Relaxed structures: Pb2HfZrO6

In Pb2HfZrO6, every Pb atom was replaced by Mg, Ca or Cd. Each began in the structure of Pb2HfZrO6, and the atoms and the lattice relaxed within its symmetry.

Mg2HfZrO6 (Fm-3m), unstable to distortion according to a learned potential, relaxed in r2SCAN:
{"group": "Fm-3m", "cell": {"a": 8.136}, "sites": [["Hf", "4a", 0, 0, 0], ["Mg", "8c", 0.25, 0.25, 0.25], ["O", "24e", 0, 0, 0.2492], ["Zr", "4b", 0, 0, 0.5]]}

Ca2HfZrO6 (Fm-3m), held on the lattice of Pb2HfZrO6, relaxed in r2SCAN:
{"group": "Fm-3m", "cell": {"a": 8.292}, "sites": [["Ca", "8c", 0.25, 0.25, 0.25], ["Hf", "4a", 0, 0, 0], ["O", "24e", 0, 0, 0.2491], ["Zr", "4b", 0, 0, 0.5]]}

Ca2HfZrO6 (Fm-3m), held on the lattice of Pb2HfZrO6, relaxed in PBEsol:
{"group": "Fm-3m", "cell": {"a": 8.26}, "sites": [["Ca", "8c", 0.25, 0.25, 0.25], ["Hf", "4a", 0, 0, 0], ["O", "24e", 0, 0, 0.2493], ["Zr", "4b", 0, 0, 0.5]]}
